Relaxed structures: Sc4SnAsTe2

In Sc4SnAsTe2, every As atom was replaced by P, Sb or Bi. Each began in the structure of Sc4SnAsTe2, and the atoms and the lattice relaxed within its symmetry.

Sc4SnPTe2 (P2/m), relaxed in PBEsol:
{"group": "P2/m", "cell": {"a": 6.969, "b": 3.963, "c": 7.006, "beta": 108.94}, "sites": [["P", "1e", 0.5, 0.5, 0], ["Sc", "2m", 0.276, 0, 0.7835], ["Sc", "2n", 0.2598, 0.5, 0.2291], ["Sn", "1a", 0, 0, 0], ["Te", "1f", 0, 0.5, 0.5], ["Te", "1g", 0.5, 0, 0.5]]}

Sc4SnPTe2 (P2/m), relaxed in HSE06:
{"group": "P2/m", "cell": {"a": 7.024, "b": 4.018, "c": 7.075, "beta": 108.95}, "sites": [["P", "1e", 0.5, 0.5, 0], ["Sc", "2m", 0.2744, 0, 0.7846], ["Sc", "2n", 0.2568, 0.5, 0.2265], ["Sn", "1a", 0, 0, 0], ["Te", "1f", 0, 0.5, 0.5], ["Te", "1g", 0.5, 0, 0.5]]}

Sc4SnSbTe2 (P2/m), relaxed in PBEsol:
{"group": "P2/m", "cell": {"a": 7.116, "b": 4.105, "c": 7.134, "beta": 109.41}, "sites": [["Sb", "1e", 0.5, 0.5, 0], ["Sc", "2m", 0.2513, 0, 0.7611], ["Sc", "2n", 0.2448, 0.5, 0.2396], ["Sn", "1a", 0, 0, 0], ["Te", "1f", 0, 0.5, 0.5], ["Te", "1g", 0.5, 0, 0.5]]}

Sc4SnSbTe2 (P2/m), relaxed in HSE06:
{"group": "P2/m", "cell": {"a": 7.191, "b": 4.148, "c": 7.212, "beta": 109.28}, "sites": [["Sb", "1e", 0.5, 0.5, 0], ["Sc", "2m", 0.2514, 0, 0.7641], ["Sc", "2n", 0.2425, 0.5, 0.236], ["Sn", "1a", 0, 0, 0], ["Te", "1f", 0, 0.5, 0.5], ["Te", "1g", 0.5, 0, 0.5]]}

Sc4SnBiTe2 (P2/m), relaxed in PBEsol:
{"group": "P2/m", "cell": {"a": 7.166, "b": 4.129, "c": 7.167, "beta": 109.43}, "sites": [["Bi", "1e", 0.5, 0.5, 0], ["Sc", "2m", 0.2451, 0, 0.7558], ["Sc", "2n", 0.2415, 0.5, 0.2418], ["Sn", "1a", 0, 0, 0], ["Te", "1f", 0, 0.5, 0.5], ["Te", "1g", 0.5, 0, 0.5]]}

Sc4SnBiTe2 (P2/m), relaxed in HSE06:
{"group": "P2/m", "cell": {"a": 7.238, "b": 4.173, "c": 7.243, "beta": 109.31}, "sites": [["Bi", "1e", 0.5, 0.5, 0], ["Sc", "2m", 0.2456, 0, 0.7594], ["Sc", "2n", 0.2395, 0.5, 0.2378], ["Sn", "1a", 0, 0, 0], ["Te", "1f", 0, 0.5, 0.5], ["Te", "1g", 0.5, 0, 0.5]]}

Sc4SnSbTe2 (P2/m), held on the lattice of Sc4SnAsTe2, relaxed in r2SCAN:
{"group": "P2/m", "cell": {"a": 7.097, "b": 4.073, "c": 7.135, "beta": 109.2}, "sites": [["Sb", "1e", 0.5, 0.5, 0], ["Sc", "2m", 0.2511, 0, 0.7618], ["Sc", "2n", 0.2441, 0.5, 0.2386], ["Sn", "1a", 0, 0, 0], ["Te", "1f", 0, 0.5, 0.5], ["Te", "1g", 0.5, 0, 0.5]]}

Sc4SnSbTe2 (P2/m), held on the lattice of Sc4SnAsTe2, relaxed in PBEsol:
{"group": "P2/m", "cell": {"a": 7.007, "b": 4.017, "c": 7.032, "beta": 109.21}, "sites": [["Sb", "1e", 0.5, 0.5, 0], ["Sc", "2m", 0.2511, 0, 0.7594], ["Sc", "2n", 0.2458, 0.5, 0.2414], ["Sn", "1a", 0, 0, 0], ["Te", "1f", 0, 0.5, 0.5], ["Te", "1g", 0.5, 0, 0.5]]}

Sc4SnSbTe2 (P2/m), held on the lattice of Sc4SnAsTe2, relaxed in HSE06:
{"group": "P2/m", "cell": {"a": 7.074, "b": 4.061, "c": 7.106, "beta": 109.1}, "sites": [["Sb", "1e", 0.5, 0.5, 0], ["Sc", "2m", 0.2511, 0, 0.7619], ["Sc", "2n", 0.2438, 0.5, 0.2383], ["Sn", "1a", 0, 0, 0], ["Te", "1f", 0, 0.5, 0.5], ["Te", "1g", 0.5, 0, 0.5]]}
